Relaxed structures: Pt

Superlattices of Pt and Rh were built with (001) interfaces. Each has n planes of Pt and then n of Rh, and n was varied. Each stands free: its atoms and lattice relaxed, so the two kinds of layer share one in-plane lattice. The two pure crystals are given unstrained, in the same structure.

Pt (Fm-3m), relaxed in TPSS (VASP):
{"group": "Fm-3m", "cell": {"a": 3.945}, "sites": [["Pt", "4a", 0, 0, 0]]}

RhPt (P4/mmm), 1 + 1 superlattice, relaxed in PBE (VASP):
{"group": "P4/mmm", "cell": {"a": 2.759, "c": 3.893}, "sites": [["Pt", "1d", 0.5, 0.5, 0.5], ["Rh", "1a", 0, 0, 0]]}

RhPt (P4/mmm), 1 + 1 superlattice, relaxed in LDA (GPAW):
{"group": "P4/mmm", "cell": {"a": 2.706, "c": 3.825}, "sites": [["Pt", "1d", 0.5, 0.5, 0.5], ["Rh", "1a", 0, 0, 0]]}

RhPt (P4/mmm), 1 + 1 superlattice, relaxed in TPSS (VASP):
{"group": "P4/mmm", "cell": {"a": 2.743, "c": 3.867}, "sites": [["Pt", "1d", 0.5, 0.5, 0.5], ["Rh", "1a", 0, 0, 0]]}

RhPt (P4/mmm), 1 + 1 superlattice, relaxed in PW91 (SIESTA):
{"group": "P4/mmm", "cell": {"a": 2.763, "c": 3.898}, "sites": [["Pt", "1d", 0.5, 0.5, 0.5], ["Rh", "1a", 0, 0, 0]]}

RhPt (P4/nmm), 2 + 2 superlattice, relaxed in PBE (VASP):
{"group": "P4/nmm", "origin": 2, "cell": {"a": 2.75, "c": 7.846}, "sites": [["Pt", "2c", 0.25, 0.25, 0.6327], ["Rh", "2c", 0.25, 0.25, 0.1163]]}

RhPt (P4/nmm), 2 + 2 superlattice, relaxed in PW91 (SIESTA):
{"group": "P4/nmm", "origin": 2, "cell": {"a": 2.753, "c": 7.864}, "sites": [["Pt", "2c", 0.25, 0.25, 0.6329], ["Rh", "2c", 0.25, 0.25, 0.1161]]}

RhPt (P4/mmm), 3 + 3 superlattice, relaxed in PBE (VASP):
{"group": "P4/mmm", "cell": {"a": 2.747, "c": 11.793}, "sites": [["Pt", "1b", 0, 0, 0.5], ["Pt", "2h", 0.5, 0.5, 0.3251], ["Rh", "1c", 0.5, 0.5, 0], ["Rh", "2g", 0, 0, 0.1587]]}

RhPt (P4/mmm), 3 + 3 superlattice, relaxed in PW91 (SIESTA):
{"group": "P4/mmm", "cell": {"a": 2.75, "c": 11.824}, "sites": [["Pt", "1b", 0, 0, 0.5], ["Pt", "2h", 0.5, 0.5, 0.3251], ["Rh", "1c", 0.5, 0.5, 0], ["Rh", "2g", 0, 0, 0.1586]]}
